Relaxed structures: HfSnO4

In HfSnO4, every Sn atom was replaced by Si, Ti, Ge or Zr. Each began in the structure of HfSnO4, and the atoms and the lattice relaxed within its symmetry.

HfTiO4 (P-4m2), unstable to distortion according to a learned potential, relaxed in PBE (Quantum ESPRESSO):
{"group": "P-4m2", "cell": {"a": 3.507, "c": 5.248}, "sites": [["Hf", "1a", 0, 0, 0], ["O", "2g", 0, 0.5, 0.1887], ["O", "2g", 0, 0.5, 0.6676], ["Ti", "1c", 0.5, 0.5, 0.5]]}

HfTiO4 (P-4m2), held on the lattice of HfSnO4, relaxed in PBE (Quantum ESPRESSO):
{"group": "P-4m2", "cell": {"a": 3.601, "c": 5.415}, "sites": [["Hf", "1a", 0, 0, 0], ["O", "2g", 0, 0.5, 0.1731], ["O", "2g", 0, 0.5, 0.6536], ["Ti", "1c", 0.5, 0.5, 0.5]]}
